Relaxed structures: CdZn3S2Te2

The Zn and Cd atoms of CdZn3S2Te2 were arranged in different patterns on the sites that they share. All patterns used one cell of 16 atoms with 8 of these sites, and the atoms and the lattice relaxed.

CdZn3S2Te2 (Cmm2), Cmm2 order, relaxed in PBEsol (VASP):
{"group": "Cmm2", "cell": {"a": 8.218, "b": 8.307, "c": 5.799}, "sites": [["Cd", "2a", 0, 0, 0.9659], ["S", "4e", 0, 0.2633, 0.7405], ["Te", "4d", 0.241, 0.5, 0.2623], ["Zn", "2b", 0, 0.5, 0.968], ["Zn", "4c", 0.25, 0.25, 0.5303]]}

CdZn3S2Te2 (Amm2), Imm2 order, relaxed in PBEsol (VASP):
{"group": "Amm2", "cell": {"a": 4.099, "b": 8.314, "c": 11.62}, "sites": [["Cd", "2a", 0, 0, 0.9793], ["S", "4d", 0, 0.2354, 0.3704], ["Te", "2b", 0.5, 0, 0.1345], ["Te", "2b", 0.5, 0, 0.6284], ["Zn", "2a", 0, 0, 0.4866], ["Zn", "4e", 0.5, 0.249, 0.2652]]}
